Relaxed structures: Co

Films of Co with (0001) faces were cut to different thicknesses. Each has the bulk's composition, and bare surfaces. The in-plane lattice was held at the bulk's, and all atoms relaxed.

The (0001) surface of Co (P63/mmc), 15.9 Å film, spin-polarized, relaxed in PBEsol (Quantum ESPRESSO):
8
Lattice="2.4579 0 0 -1.2289 2.1286 0 0 0 26.896" pbc="T T F"
Co 0 1.419 6.526
Co 1.229 0.71 8.456
Co 0 1.419 10.478
Co 1.229 0.71 12.446
Co 0 1.419 14.45
Co 1.229 0.71 16.418
Co 0 1.419 18.44
Co 1.229 0.71 20.37
